Relaxed structures: TaNb7

Films of TaNb7 with (100) faces were cut to different thicknesses. Each has the bulk's composition, and bare surfaces. Indices refer to the conventional cell of the ordered crystal (I4/mmm). On the cubic axes of the simpler crystal in which Nb and Ta aren't told apart, (100) is of the type {110}. The in-plane lattice was held at the bulk's, and all atoms relaxed.

TaNb7 (I4/mmm), relaxed in r2SCAN:
{"group": "I4/mmm", "cell": {"a": 4.667, "c": 13.238}, "sites": [["Nb", "2b", 0, 0, 0.5], ["Nb", "4e", 0, 0, 0.2483], ["Nb", "8g", 0, 0.5, 0.1253], ["Ta", "2a", 0, 0, 0]]}

The (100) surface of TaNb7 (I4/mmm), 4.6 Å film, relaxed in r2SCAN:
16
Lattice="13.2379 0 0 0 4.667 0 0 0 15.3111" pbc="T T F"
Nb 1.678 0 6.568
Nb 4.972 0 6.594
Nb 8.266 0 6.594
Nb 11.56 0 6.568
Nb 0 2.334 6.601
Nb 3.343 2.334 6.594
Ta 6.619 2.334 6.646
Nb 9.894 2.334 6.594
Ta 0 0 8.665
Nb 3.276 0 8.717
Nb 6.619 0 8.71
Nb 9.962 0 8.717
Nb 1.647 2.334 8.717
Nb 4.941 2.334 8.743
Nb 8.297 2.334 8.743
Nb 11.591 2.334 8.717

The (100) surface of TaNb7 (I4/mmm), 4.6 Å film, relaxed in PBEsol:
16
Lattice="13.0999 0 0 0 4.6275 0 0 0 15.3111" pbc="T T F"
Nb 1.655 0 6.581
Nb 4.917 0 6.608
Nb 8.183 0 6.608
Nb 11.445 0 6.581
Nb 0 2.314 6.607
Nb 3.298 2.314 6.603
Ta 6.55 2.314 6.638
Nb 9.802 2.314 6.603
Ta 0 0 8.673
Nb 3.252 0 8.708
Nb 6.55 0 8.704
Nb 9.848 0 8.708
Nb 1.633 2.314 8.703
Nb 4.895 2.314 8.73
Nb 8.205 2.314 8.73
Nb 11.467 2.314 8.703

The (100) surface of TaNb7 (I4/mmm), 6.9 Å film, relaxed in r2SCAN:
24
Lattice="13.2379 0 0 0 4.667 0 0 0 17.6221" pbc="T T F"
Nb 1.654 0 6.537
Nb 4.949 0 6.525
Nb 8.289 0 6.525
Nb 11.584 0 6.537
Nb 3.348 2.334 6.532
Nb 9.89 2.334 6.532
Nb 0 2.334 6.576
Ta 6.619 2.334 6.591
Ta 0 0 8.811
Nb 3.293 0 8.811
Nb 6.619 0 8.811
Nb 9.945 0 8.811
Nb 1.663 2.334 8.811
Nb 4.958 2.334 8.811
Nb 8.28 2.334 8.811
Nb 11.574 2.334 8.811
Nb 0 2.334 11.046
Ta 6.619 2.334 11.031
Nb 1.654 0 11.085
Nb 4.949 0 11.097
Nb 8.289 0 11.097
Nb 11.584 0 11.085
Nb 3.348 2.334 11.09
Nb 9.89 2.334 11.09

The (100) surface of TaNb7 (I4/mmm), 6.9 Å film, relaxed in PBEsol:
24
Lattice="13.0999 0 0 0 4.6275 0 0 0 17.6221" pbc="T T F"
Nb 4.9 0 6.548
Nb 8.2 0 6.548
Nb 3.303 2.314 6.549
Nb 9.797 2.314 6.549
Nb 1.638 0 6.554
Nb 11.462 0 6.554
Nb 0 2.314 6.588
Ta 6.55 2.314 6.594
Ta 0 0 8.811
Nb 3.263 0 8.811
Nb 6.55 0 8.811
Nb 9.837 0 8.811
Nb 1.647 2.314 8.811
Nb 4.907 2.314 8.811
Nb 8.193 2.314 8.811
Nb 11.453 2.314 8.811
Nb 0 2.314 11.034
Ta 6.55 2.314 11.028
Nb 1.638 0 11.069
Nb 4.9 0 11.074
Nb 8.2 0 11.074
Nb 11.462 0 11.069
Nb 3.303 2.314 11.073
Nb 9.797 2.314 11.073

The (100) surface of TaNb7 (I4/mmm), 9.2 Å film, relaxed in r2SCAN:
32
Lattice="13.2379 0 0 0 4.667 0 0 0 19.9332" pbc="T T F"
Nb 1.665 0 6.56
Nb 4.965 0 6.577
Nb 8.273 0 6.577
Nb 11.573 0 6.56
Nb 0 2.334 6.615
Nb 3.345 2.334 6.551
Ta 6.619 2.334 6.629
Nb 9.893 2.334 6.551
Ta 0 0 8.779
Nb 3.292 0 8.784
Nb 6.619 0 8.805
Nb 9.946 0 8.784
Nb 1.661 2.334 8.779
Nb 4.952 2.334 8.802
Nb 8.286 2.334 8.802
Nb 11.577 2.334 8.779
Nb 1.667 0 11.131
Nb 11.571 0 11.131
Nb 0 2.334 11.128
Nb 3.327 2.334 11.149
Nb 9.911 2.334 11.149
Nb 4.958 0 11.154
Nb 8.28 0 11.154
Ta 6.619 2.334 11.154
Ta 0 0 13.304
Nb 6.619 0 13.318
Nb 3.274 0 13.383
Nb 9.964 0 13.383
Nb 1.654 2.334 13.357
Nb 4.954 2.334 13.373
Nb 8.284 2.334 13.373
Nb 11.584 2.334 13.357

The (100) surface of TaNb7 (I4/mmm), 9.2 Å film, relaxed in PBEsol:
32
Lattice="13.0999 0 0 0 4.6275 0 0 0 19.9332" pbc="T T F"
Nb 1.648 0 6.576
Nb 4.914 0 6.588
Nb 8.186 0 6.588
Nb 11.452 0 6.576
Nb 0 2.314 6.621
Nb 3.299 2.314 6.573
Ta 6.55 2.314 6.625
Nb 9.801 2.314 6.573
Ta 0 0 8.79
Nb 3.262 0 8.793
Nb 6.55 0 8.809
Nb 9.838 0 8.793
Nb 1.642 2.314 8.791
Nb 4.904 2.314 8.805
Nb 8.196 2.314 8.805
Nb 11.458 2.314 8.791
Nb 1.646 0 11.128
Nb 4.908 0 11.142
Nb 8.192 0 11.142
Nb 11.454 0 11.128
Nb 0 2.314 11.124
Nb 3.288 2.314 11.14
Ta 6.55 2.314 11.143
Nb 9.812 2.314 11.14
Ta 0 0 13.308
Nb 6.55 0 13.312
Nb 1.636 2.314 13.346
Nb 11.464 2.314 13.346
Nb 3.251 0 13.36
Nb 9.849 0 13.36
Nb 4.902 2.314 13.357
Nb 8.198 2.314 13.357

The (100) surface of TaNb7 (I4/mmm), 11.6 Å film, relaxed in r2SCAN:
40
Lattice="13.2379 0 0 0 4.667 0 0 0 22.2443" pbc="T T F"
Nb 1.663 0 6.547
Nb 11.575 0 6.547
Nb 3.345 2.334 6.534
Nb 9.892 2.334 6.534
Nb 4.957 0 6.554
Nb 8.281 0 6.554
Nb 0 2.334 6.601
Ta 6.619 2.334 6.59
Ta 0 0 8.773
Nb 3.293 0 8.785
Nb 6.619 0 8.795
Nb 9.945 0 8.785
Nb 1.664 2.334 8.789
Nb 4.957 2.334 8.787
Nb 8.281 2.334 8.787
Nb 11.574 2.334 8.789
Nb 1.653 0 11.122
Nb 4.96 0 11.122
Nb 8.278 0 11.122
Nb 11.585 0 11.122
Nb 0 2.334 11.122
Nb 3.331 2.334 11.122
Ta 6.619 2.334 11.122
Nb 9.906 2.334 11.122
Nb 6.619 0 13.45
Ta 0 0 13.471
Nb 3.293 0 13.459
Nb 9.945 0 13.459
Nb 1.664 2.334 13.455
Nb 4.957 2.334 13.457
Nb 8.281 2.334 13.457
Nb 11.574 2.334 13.455
Nb 0 2.334 15.643
Nb 1.663 0 15.697
Nb 4.957 0 15.691
Nb 8.281 0 15.691
Nb 11.575 0 15.697
Nb 3.345 2.334 15.71
Ta 6.619 2.334 15.655
Nb 9.892 2.334 15.71

The (100) surface of TaNb7 (I4/mmm), 11.6 Å film, relaxed in PBEsol:
40
Lattice="13.0999 0 0 0 4.6275 0 0 0 22.2443" pbc="T T F"
Nb 1.646 0 6.578
Nb 4.908 0 6.585
Nb 8.192 0 6.585
Nb 11.454 0 6.578
Nb 0 2.314 6.622
Nb 3.299 2.314 6.566
Ta 6.55 2.314 6.611
Nb 9.8 2.314 6.566
Ta 0 0 8.798
Nb 3.263 0 8.803
Nb 6.55 0 8.815
Nb 9.837 0 8.803
Nb 1.646 2.314 8.808
Nb 4.905 2.314 8.805
Nb 8.195 2.314 8.805
Nb 11.454 2.314 8.808
Nb 1.637 0 11.122
Nb 4.907 0 11.122
Nb 8.193 0 11.122
Nb 11.463 0 11.122
Nb 0 2.314 11.122
Nb 3.29 2.314 11.122
Ta 6.55 2.314 11.122
Nb 9.81 2.314 11.122
Ta 0 0 13.447
Nb 3.263 0 13.441
Nb 6.55 0 13.429
Nb 9.837 0 13.441
Nb 1.646 2.314 13.437
Nb 4.905 2.314 13.439
Nb 8.195 2.314 13.439
Nb 11.454 2.314 13.437
Nb 0 2.314 15.622
Ta 6.55 2.314 15.633
Nb 1.646 0 15.667
Nb 4.908 0 15.659
Nb 8.192 0 15.659
Nb 11.454 0 15.667
Nb 3.299 2.314 15.679
Nb 9.8 2.314 15.679
